Relaxed structures: LaGa

Films of LaGa with (100) faces were cut to different thicknesses. Each has the bulk's composition, and bare surfaces. The in-plane lattice was held at the bulk's, and all atoms relaxed.

The (100) surface of LaGa (Cmcm), 4.5 Å film, relaxed in r2SCAN:
8
Lattice="11.4845 0 0 0 4.2497 0 0 0 15.2307" pbc="T T F"
La 7.641 1.062 6.27
La 3.844 3.187 6.27
Ga 10.787 1.062 7.228
Ga 0.698 3.187 7.228
Ga 5.045 1.062 8.003
Ga 6.44 3.187 8.003
La 1.899 1.062 8.961
La 9.586 3.187 8.961

The (100) surface of LaGa (Cmcm), 4.5 Å film, relaxed in PBEsol:
8
Lattice="11.3928 0 0 0 4.1701 0 0 0 15.2307" pbc="T T F"
La 7.535 1.043 6.356
La 3.857 3.128 6.356
Ga 10.684 1.043 7.084
Ga 0.708 3.128 7.084
Ga 4.988 1.043 8.146
Ga 6.405 3.128 8.146
La 1.839 1.043 8.875
La 9.554 3.128 8.875

The (100) surface of LaGa (Cmcm), 6.7 Å film, relaxed in r2SCAN:
12
Lattice="11.4845 0 0 0 4.2497 0 0 0 17.4613" pbc="T T F"
La 7.369 1.062 6.545
La 4.115 3.187 6.545
Ga 10.786 1.062 6.721
Ga 0.699 3.187 6.721
La 1.796 1.062 8.731
Ga 4.993 1.062 8.731
Ga 6.492 3.187 8.731
La 9.688 3.187 8.731
Ga 10.786 1.062 10.74
Ga 0.699 3.187 10.74
La 7.369 1.062 10.916
La 4.115 3.187 10.916

The (100) surface of LaGa (Cmcm), 6.7 Å film, relaxed in PBEsol:
12
Lattice="11.3928 0 0 0 4.1701 0 0 0 17.4613" pbc="T T F"
La 7.303 1.043 6.571
La 4.09 3.128 6.571
Ga 10.677 1.043 6.757
Ga 0.716 3.128 6.757
La 1.806 1.043 8.731
Ga 4.949 1.043 8.731
Ga 6.444 3.128 8.731
La 9.586 3.128 8.731
Ga 10.677 1.043 10.705
Ga 0.716 3.128 10.705
La 7.303 1.043 10.89
La 4.09 3.128 10.89

The (100) surface of LaGa (Cmcm), 8.9 Å film, relaxed in r2SCAN:
16
Lattice="11.4845 0 0 0 4.2497 0 0 0 19.692" pbc="T T F"
La 7.51 1.062 6.397
La 3.975 3.187 6.397
Ga 10.774 1.062 6.996
Ga 0.71 3.187 6.996
Ga 4.977 1.062 8.324
Ga 6.508 3.187 8.324
La 1.706 1.062 9.015
La 9.779 3.187 9.015
La 7.448 1.062 10.677
La 4.036 3.187 10.677
Ga 10.719 1.062 11.368
Ga 0.765 3.187 11.368
Ga 5.032 1.062 12.696
Ga 6.452 3.187 12.696
La 1.768 1.062 13.295
La 9.717 3.187 13.295

The (100) surface of LaGa (Cmcm), 8.9 Å film, relaxed in PBEsol:
16
Lattice="11.3928 0 0 0 4.1701 0 0 0 19.692" pbc="T T F"
La 7.423 1.043 6.491
La 3.969 3.128 6.491
Ga 10.667 1.043 7.018
Ga 0.726 3.128 7.018
Ga 4.943 1.043 8.438
Ga 6.45 3.128 8.438
La 1.74 1.043 8.991
La 9.653 3.128 8.991
La 7.436 1.043 10.701
La 3.957 3.128 10.701
Ga 10.639 1.043 11.254
Ga 0.754 3.128 11.254
Ga 4.97 1.043 12.674
Ga 6.422 3.128 12.674
La 1.727 1.043 13.201
La 9.666 3.128 13.201
